Relaxed structures: Pt5GaAs

One point defect at a time was put into Pt5GaAs: As vacancy; Pt-on-As antisite. The perfect cell has 28 atoms. Its lattice was held, and the atoms relaxed.

Pt5GaAs (P4/mmm), relaxed in r2SCAN+D3(BJ)-ATM:
{"group": "P4/mmm", "cell": {"a": 3.942, "c": 7.038}, "sites": [["As", "1b", 0, 0, 0.5], ["Ga", "1c", 0.5, 0.5, 0], ["Pt", "1a", 0, 0, 0], ["Pt", "4i", 0, 0.5, 0.2753]]}

A neutral As vacancy in Pt5GaAs (P4/mmm), 28-atom cell, relaxed in r2SCAN:
{"group": "I4/mmm", "cell": {"a": 7.903, "c": 14.113}, "sites": [["As", "2b", 0, 0, 0.5], ["As", "4c", 0, 0.5, 0], ["Ga", "8f", 0.25, 0.25, 0.25], ["Pt", "4d", 0, 0.5, 0.25], ["Pt", "4e", 0, 0, 0.2451], ["Pt", "16n", 0, 0.2445, 0.1062], ["Pt", "16n", 0, 0.2498, 0.3853]]}

A neutral As vacancy in Pt5GaAs (P4/mmm), 28-atom cell, relaxed in PBEsol:
{"group": "I4/mmm", "cell": {"a": 7.87, "c": 14.03}, "sites": [["As", "2b", 0, 0, 0.5], ["As", "4c", 0, 0.5, 0], ["Ga", "8f", 0.25, 0.25, 0.25], ["Pt", "4d", 0, 0.5, 0.25], ["Pt", "4e", 0, 0, 0.2453], ["Pt", "16n", 0, 0.2442, 0.1057], ["Pt", "16n", 0, 0.2498, 0.3857]]}

A neutral Pt-on-As antisite in Pt5GaAs (P4/mmm), 28-atom cell, relaxed in r2SCAN:
{"group": "I4/mmm", "cell": {"a": 7.903, "c": 14.113}, "sites": [["As", "2b", 0, 0, 0.5], ["As", "4c", 0, 0.5, 0], ["Ga", "8f", 0.25, 0.25, 0.25], ["Pt", "2a", 0, 0, 0], ["Pt", "4d", 0, 0.5, 0.25], ["Pt", "4e", 0, 0, 0.2539], ["Pt", "16n", 0, 0.2501, 0.3903], ["Pt", "16n", 0, 0.252, 0.12]]}

A neutral Pt-on-As antisite in Pt5GaAs (P4/mmm), 28-atom cell, relaxed in PBEsol:
{"group": "I4/mmm", "cell": {"a": 7.87, "c": 14.03}, "sites": [["As", "2b", 0, 0, 0.5], ["As", "4c", 0, 0.5, 0], ["Ga", "8f", 0.25, 0.25, 0.25], ["Pt", "2a", 0, 0, 0], ["Pt", "4d", 0, 0.5, 0.25], ["Pt", "4e", 0, 0, 0.2538], ["Pt", "16n", 0, 0.2501, 0.3903], ["Pt", "16n", 0, 0.2519, 0.1196]]}

A neutral Pt-on-As antisite in Pt5GaAs (P4/mmm), 28-atom cell, relaxed in r2SCAN+D3(BJ)-ATM:
{"group": "I4/mmm", "cell": {"a": 7.885, "c": 14.075}, "sites": [["As", "2b", 0, 0, 0.5], ["As", "4c", 0, 0.5, 0], ["Ga", "8f", 0.25, 0.25, 0.25], ["Pt", "2a", 0, 0, 0], ["Pt", "4d", 0, 0.5, 0.25], ["Pt", "4e", 0, 0, 0.2537], ["Pt", "16n", 0, 0.25, 0.3903], ["Pt", "16n", 0, 0.2521, 0.1198]]}
